Relaxed structures: ReGe2

Films of ReGe2 with (100) faces were cut to different thicknesses. Each has the bulk's composition, and bare surfaces. The in-plane lattice was held at the bulk's, and all atoms relaxed.

ReGe2 (C2/m), relaxed in r2SCAN:
{"group": "C2/m", "cell": {"a": 9.049, "b": 3.205, "c": 7.528, "beta": 117.84}, "sites": [["Ge", "4i", 0.1003, 0.5, 0.8884], ["Ge", "4i", 0.1497, 0, 0.5401], ["Re", "4i", 0.1499, 0, 0.1899]]}

The (100) surface of ReGe2 (C2/m), 4.0 Å film, relaxed in r2SCAN:
6
Lattice="7.5255 0 0 0 3.2062 0 0 0 15.4095" pbc="T T F"
Ge 1.041 1.603 6.663
Ge 4.2 0 6.845
Re 6.707 0 7.102
Re 2.957 1.603 8.308
Ge 5.464 1.603 8.565
Ge 1.098 0 8.746

The (100) surface of ReGe2 (C2/m), 4.0 Å film, relaxed in PBEsol:
6
Lattice="7.4962 0 0 0 3.1689 0 0 0 15.4095" pbc="T T F"
Ge 1.061 1.584 6.646
Ge 4.176 0 6.838
Re 6.682 0 7.069
Re 2.944 1.584 8.341
Ge 5.451 1.584 8.571
Ge 1.07 0 8.763

The (100) surface of ReGe2 (C2/m), 8.0 Å film, relaxed in r2SCAN:
12
Lattice="7.5255 0 0 0 3.2062 0 0 0 19.4112" pbc="T T F"
Ge 1.129 1.603 6.689
Ge 4.213 0 6.938
Re 6.765 0 6.964
Re 2.97 1.603 8.492
Ge 5.604 1.603 8.51
Ge 0.911 0 8.902
Ge 3.366 0 10.509
Re 1.307 1.603 10.919
Ge 6.198 1.603 10.901
Re 5.038 0 12.447
Ge 0.064 0 12.473
Ge 3.148 1.603 12.722

The (100) surface of ReGe2 (C2/m), 8.0 Å film, relaxed in PBEsol:
12
Lattice="7.4962 0 0 0 3.1689 0 0 0 19.4112" pbc="T T F"
Ge 1.141 1.584 6.673
Ge 4.184 0 6.905
Re 6.731 0 6.955
Re 2.958 1.584 8.489
Ge 5.573 1.584 8.512
Ge 0.887 0 8.907
Ge 3.374 0 10.504
Re 1.303 1.584 10.922
Ge 6.184 1.584 10.899
Ge 0.077 0 12.506
Re 5.026 0 12.456
Ge 3.12 1.584 12.738

The (100) surface of ReGe2 (C2/m), 12.0 Å film, relaxed in r2SCAN:
18
Lattice="7.5255 0 0 0 3.2062 0 0 0 23.4128" pbc="T T F"
Ge 1.149 1.603 6.691
Ge 4.24 0 6.947
Re 6.785 0 6.959
Re 2.985 1.603 8.492
Ge 5.626 1.603 8.514
Ge 0.93 0 8.904
Ge 3.407 0 10.518
Re 1.345 1.603 10.911
Ge 6.236 1.603 10.906
Ge 0.179 0 12.506
Re 5.07 0 12.502
Ge 3.008 1.603 12.895
Ge 5.485 1.603 14.509
Ge 0.79 0 14.899
Re 3.431 0 14.921
Ge 2.175 1.603 16.465
Re 7.156 1.603 16.454
Ge 5.266 0 16.721

The (100) surface of ReGe2 (C2/m), 12.0 Å film, relaxed in PBEsol:
18
Lattice="7.4962 0 0 0 3.1689 0 0 0 23.4128" pbc="T T F"
Ge 1.152 1.584 6.668
Ge 4.198 0 6.907
Re 6.741 0 6.947
Re 2.96 1.584 8.491
Ge 5.58 1.584 8.511
Ge 0.895 0 8.902
Ge 3.415 0 10.512
Re 1.337 1.584 10.908
Ge 6.21 1.584 10.891
Ge 0.181 0 12.521
Re 5.053 0 12.505
Ge 2.975 1.584 12.901
Ge 5.495 1.584 14.51
Ge 0.81 0 14.901
Re 3.431 0 14.922
Ge 2.192 1.584 16.506
Re 7.145 1.584 16.465
Ge 5.239 0 16.745

The (100) surface of ReGe2 (C2/m), 16.0 Å film, relaxed in r2SCAN:
24
Lattice="7.5255 0 0 0 3.2062 0 0 0 27.4144" pbc="T T F"
Ge 1.159 1.603 6.691
Ge 4.256 0 6.954
Re 6.796 0 6.959
Re 2.994 1.603 8.492
Ge 5.642 1.603 8.518
Ge 0.941 0 8.904
Ge 3.426 0 10.511
Re 1.365 1.603 10.906
Ge 6.26 1.603 10.909
Ge 0.194 0 12.511
Re 5.08 0 12.499
Ge 3.022 1.603 12.898
Ge 5.532 1.603 14.516
Ge 0.834 0 14.903
Re 3.474 0 14.915
Ge 2.294 1.603 16.505
Re 7.189 1.603 16.508
Ge 5.128 0 16.903
Ge 0.087 0 18.511
Ge 2.912 1.603 18.896
Re 5.56 1.603 18.923
Re 1.758 0 20.456
Ge 4.298 0 20.461
Ge 7.395 1.603 20.723

The (100) surface of ReGe2 (C2/m), 16.0 Å film, relaxed in PBEsol:
24
Lattice="7.4962 0 0 0 3.1689 0 0 0 27.4144" pbc="T T F"
Ge 1.151 1.584 6.663
Ge 4.199 0 6.903
Re 6.741 0 6.946
Re 2.959 1.584 8.489
Ge 5.577 1.584 8.512
Ge 0.895 0 8.901
Ge 3.42 0 10.505
Re 1.344 1.584 10.9
Ge 6.219 1.584 10.892
Ge 0.183 0 12.522
Re 5.052 0 12.504
Ge 2.979 1.584 12.899
Ge 5.542 1.584 14.515
Ge 0.842 0 14.892
Re 3.468 0 14.91
Ge 2.302 1.584 16.522
Re 7.177 1.584 16.515
Ge 5.1 0 16.909
Ge 0.13 0 18.513
Ge 2.943 1.584 18.903
Re 5.562 1.584 18.925
Re 1.78 0 20.469
Ge 4.321 0 20.511
Ge 7.37 1.584 20.751
